Hexagonal NbFeIr6 from first principles

This crystal was derived from WIr3 (P63/mmc) by replacing W by Nb, then replacing 50% of the Nb by Fe in an ordered pattern.

Method
We optimised the atoms and lattice with plane-wave r2SCAN in our DFT code, keeping the symmetry. For comparison we relaxed it with the hybrid HSE06 (our DFT code) and PBEsol (our DFT code).

Computing times, on virtual CPUs of a shared AMD EPYC server
Method | k-points | One run
r2SCAN (our DFT code) | 8×8×8 | 2.3 min on 1 CPU
r2SCAN (VASP) | 8×8×8 | not given
PBEsol (our DFT code) | 8×8×8 | 98 s on 1 CPU
r2SCAN+SOC (VASP) | 8×8×8 | not given
SCAN (VASP) | 8×8×8 | not given
HSE06 (our DFT code) | 7×7×7 | 2 min on 12 CPUs
PBEsol+DMFT (w2dynamics) | 10×10×10 | not given
One run is the wall time to compute the 8-atom cell from scratch, at fixed geometry with those k-points, plus any analysis of its bands, orbitals and charges, which differs between methods. DMFT's k-points and times are for primitive cells, which can have fewer atoms, and one run covers its bands and all the iterations of its loop.

r2SCAN tends to overstate a metal's moments. HSE06 tends to make a metal's bands too wide and its moments too large, so a GGA is often nearer to measurement. Bulk NbFeIr6 was computed with parallel spins. At its relaxed geometry under PBEsol, the lower of two antiparallel starts ends about 85 meV per magnetic atom lower, so the moment, gap and stability given are not the ground state's. That test may not hold for r2SCAN, which finds much larger moments.

Structure
The crystal is hexagonal (P-6m2). Its primitive cell in fractional coordinates:
a, b, c = 5.499, 5.499, 4.391 Å; α, β, γ = 90°, 90°, 120°
Fe 0.3333 0.6667 0.25
Nb 0.6667 0.3333 0.75
Ir 0.8371 0.6741 0.25
Ir 0.1696 0.3392 0.75
Ir 0.1696 0.8304 0.75
Ir 0.8371 0.1629 0.25
Ir 0.3259 0.1629 0.25
Ir 0.6608 0.8304 0.75

Stability
At 0 K, r2SCAN finds no imaginary vibration at the zone centre. Its r2SCAN energy of mixing from NbIr3 and FeIr3 in the P63/mmc structure is +24 meV/atom.

Properties
Formation energy (eV/atom): r2SCAN gives −0.341, HSE06 gives −0.444, PBEsol gives −0.292
Spin moment per atom (μB): r2SCAN gives 0.42, HSE06 gives 0.49, PBEsol gives 0.33
Volume per atom (Å³): r2SCAN gives 14.37, HSE06 gives 14.26, PBEsol gives 14.08
Bulk modulus (GPa): HSE06 gives 334, PBEsol gives 327

It has no band gap in r2SCAN, and the states at the Fermi level are mainly Ir d. It has none in HSE06 either. Dynamical mean-field theory (PBEsol+DMFT in w2dynamics; U = 6.6 eV and J = 0.82 eV on Fe d; U = 3 eV and J = 0.48 eV on Nb d) describes the paramagnet at 600 K. Such results depend on U and J. The paramagnet is a metal whose quasiparticles are damped, so its mass enhancement is rough. It has a mass enhancement of 2.0 and unscreened d moments of up to 1.8 μB.